Relaxed structures: TiRu

The amount of Na in TiRu was varied, by putting it in place of one Ti atom in cells of 54, 32 and 16 atoms. In each cell the atoms and the lattice relaxed.

Na substituting for Ti in TiRu (Pm-3m), 3.7% Na, relaxed in r2SCAN (our DFT code):
{"group": "Pm-3m", "cell": {"a": 9.204}, "sites": [["Na", "1a", 0, 0, 0], ["Ru", "1b", 0.5, 0.5, 0.5], ["Ru", "6f", 0.1665, 0.5, 0.5], ["Ru", "8g", 0.1711, 0.1711, 0.1711], ["Ru", "12j", 0.1663, 0.1663, 0.5], ["Ti", "6e", 0, 0, 0.3299], ["Ti", "8g", 0.333, 0.333, 0.333], ["Ti", "12i", 0, 0.3328, 0.3328]]}

Na substituting for Ti in TiRu (Pm-3m), 3.7% Na, relaxed in PBEsol (our DFT code):
{"group": "Pm-3m", "cell": {"a": 9.143}, "sites": [["Na", "1a", 0, 0, 0], ["Ru", "1b", 0.5, 0.5, 0.5], ["Ru", "6f", 0.1664, 0.5, 0.5], ["Ru", "8g", 0.1709, 0.1709, 0.1709], ["Ru", "12j", 0.1663, 0.1663, 0.5], ["Ti", "6e", 0, 0, 0.33], ["Ti", "8g", 0.3331, 0.3331, 0.3331], ["Ti", "12i", 0, 0.3328, 0.3328]]}

Na substituting for Ti in TiRu (Pm-3m), 3.7% Na, relaxed in HSE06 (our DFT code):
{"group": "Pm-3m", "cell": {"a": 9.174}, "sites": [["Na", "1a", 0, 0, 0], ["Ru", "1b", 0.5, 0.5, 0.5], ["Ru", "6f", 0.1664, 0.5, 0.5], ["Ru", "8g", 0.1716, 0.1716, 0.1716], ["Ru", "12j", 0.1663, 0.1663, 0.5], ["Ti", "6e", 0, 0, 0.3297], ["Ti", "8g", 0.3329, 0.3329, 0.3329], ["Ti", "12i", 0, 0.3328, 0.3328]]}

Na substituting for Ti in TiRu (Pm-3m), 6.25% Na, relaxed in r2SCAN (our DFT code):
{"group": "Fm-3m", "cell": {"a": 12.279}, "sites": [["Na", "4a", 0, 0, 0], ["Ru", "32f", 0.124, 0.124, 0.376], ["Ru", "32f", 0.1285, 0.1285, 0.1285], ["Ti", "4b", 0, 0, 0.5], ["Ti", "8c", 0.25, 0.25, 0.25], ["Ti", "24d", 0, 0.25, 0.25], ["Ti", "24e", 0, 0, 0.2474]]}

Na substituting for Ti in TiRu (Pm-3m), 6.25% Na, relaxed in PBEsol (our DFT code):
{"group": "Fm-3m", "cell": {"a": 12.198}, "sites": [["Na", "4a", 0, 0, 0], ["Ru", "32f", 0.124, 0.124, 0.376], ["Ru", "32f", 0.1283, 0.1283, 0.1283], ["Ti", "4b", 0, 0, 0.5], ["Ti", "8c", 0.25, 0.25, 0.25], ["Ti", "24d", 0, 0.25, 0.25], ["Ti", "24e", 0, 0, 0.2475]]}

Na substituting for Ti in TiRu (Pm-3m), 6.25% Na, relaxed in HSE06 (our DFT code):
{"group": "Fm-3m", "cell": {"a": 12.231}, "sites": [["Na", "4a", 0, 0, 0], ["Ru", "32f", 0.124, 0.124, 0.376], ["Ru", "32f", 0.1286, 0.1286, 0.1286], ["Ti", "4b", 0, 0, 0.5], ["Ti", "8c", 0.25, 0.25, 0.25], ["Ti", "24d", 0, 0.25, 0.25], ["Ti", "24e", 0, 0, 0.2472]]}

Na substituting for Ti in TiRu (Pm-3m), 12.5% Na, relaxed in r2SCAN (our DFT code):
{"group": "Pm-3m", "cell": {"a": 6.142}, "sites": [["Na", "1a", 0, 0, 0], ["Ru", "8g", 0.2546, 0.2546, 0.2546], ["Ti", "1b", 0.5, 0.5, 0.5], ["Ti", "3c", 0, 0.5, 0.5], ["Ti", "3d", 0, 0, 0.5]]}

Na substituting for Ti in TiRu (Pm-3m), 12.5% Na, relaxed in PBEsol (our DFT code):
{"group": "Pm-3m", "cell": {"a": 6.103}, "sites": [["Na", "1a", 0, 0, 0], ["Ru", "8g", 0.2545, 0.2545, 0.2545], ["Ti", "1b", 0.5, 0.5, 0.5], ["Ti", "3c", 0, 0.5, 0.5], ["Ti", "3d", 0, 0, 0.5]]}

Na substituting for Ti in TiRu (Pm-3m), 12.5% Na, relaxed in AM05 (VASP):
{"group": "Pm-3m", "cell": {"a": 6.095}, "sites": [["Na", "1a", 0, 0, 0], ["Ru", "8g", 0.2546, 0.2546, 0.2546], ["Ti", "1b", 0.5, 0.5, 0.5], ["Ti", "3c", 0, 0.5, 0.5], ["Ti", "3d", 0, 0, 0.5]]}

Na substituting for Ti in TiRu (Pm-3m), 12.5% Na, relaxed in MS2 (VASP):
{"group": "Pm-3m", "cell": {"a": 6.123}, "sites": [["Na", "1a", 0, 0, 0], ["Ru", "8g", 0.2545, 0.2545, 0.2545], ["Ti", "1b", 0.5, 0.5, 0.5], ["Ti", "3c", 0, 0.5, 0.5], ["Ti", "3d", 0, 0, 0.5]]}

Na substituting for Ti in TiRu (Pm-3m), 12.5% Na, relaxed in HSE06 (our DFT code):
{"group": "Pm-3m", "cell": {"a": 6.118}, "sites": [["Na", "1a", 0, 0, 0], ["Ru", "8g", 0.2548, 0.2548, 0.2548], ["Ti", "1b", 0.5, 0.5, 0.5], ["Ti", "3c", 0, 0.5, 0.5], ["Ti", "3d", 0, 0, 0.5]]}

Na substituting for Ti in TiRu (Pm-3m), 12.5% Na, relaxed in WC (SIESTA):
{"group": "Pm-3m", "cell": {"a": 6.127}, "sites": [["Na", "1a", 0, 0, 0], ["Ru", "8g", 0.2545, 0.2545, 0.2545], ["Ti", "1b", 0.5, 0.5, 0.5], ["Ti", "3c", 0, 0.5, 0.5], ["Ti", "3d", 0, 0, 0.5]]}
